Relaxed structures: ZrNi2

In ZrNi2, a fraction x of the Ni atoms was replaced by Ir. Every composition used one cell of 6 atoms with 4 of these sites, and the atoms and the lattice relaxed.

Zr2Ni3Ir (R-3m), relaxed in mBEEF (VASP):
{"group": "R-3m", "cell": {"a": 4.867, "c": 12.479}, "sites": [["Ir", "3a", 0, 0, 0], ["Ni", "9d", 0, 0.5, 0.5], ["Zr", "6c", 0, 0, 0.3768]]}

ZrNiIr (Imma), relaxed in PBEsol (VASP):
{"group": "Imma", "cell": {"a": 4.849, "b": 5.248, "c": 7.067}, "sites": [["Ir", "4b", 0, 0, 0.5], ["Ni", "4d", 0.25, 0.25, 0.75], ["Zr", "4e", 0, 0.25, 0.1211]]}

ZrNiIr (Imma), relaxed in mBEEF (VASP):
{"group": "Imma", "cell": {"a": 4.839, "b": 5.222, "c": 7.058}, "sites": [["Ir", "4b", 0, 0, 0.5], ["Ni", "4d", 0.25, 0.25, 0.75], ["Zr", "4e", 0, 0.25, 0.1217]]}

Zr2NiIr3 (R-3m), unstable to distortion according to a learned potential, relaxed in PBEsol (VASP):
{"group": "R-3m", "cell": {"a": 5.227, "c": 11.969}, "sites": [["Ir", "9e", 0, 0.5, 0], ["Ni", "3b", 0, 0, 0.5], ["Zr", "6c", 0, 0, 0.1265]]}

Zr2NiIr3 (R-3m), unstable to distortion according to a learned potential, relaxed in mBEEF (VASP):
{"group": "R-3m", "cell": {"a": 5.197, "c": 11.944}, "sites": [["Ir", "9e", 0, 0.5, 0], ["Ni", "3b", 0, 0, 0.5], ["Zr", "6c", 0, 0, 0.1265]]}

ZrIr2 (Fd-3m), unstable to distortion according to a learned potential, relaxed in r2SCAN (VASP):
{"group": "Fd-3m", "origin": 2, "cell": {"a": 7.394}, "sites": [["Ir", "16c", 0, 0, 0], ["Zr", "8b", 0.125, 0.125, 0.625]]}

ZrIr2 (Fd-3m), unstable to distortion according to a learned potential, relaxed in mBEEF (VASP):
{"group": "Fd-3m", "origin": 2, "cell": {"a": 7.303}, "sites": [["Ir", "16c", 0, 0, 0], ["Zr", "8b", 0.125, 0.125, 0.625]]}
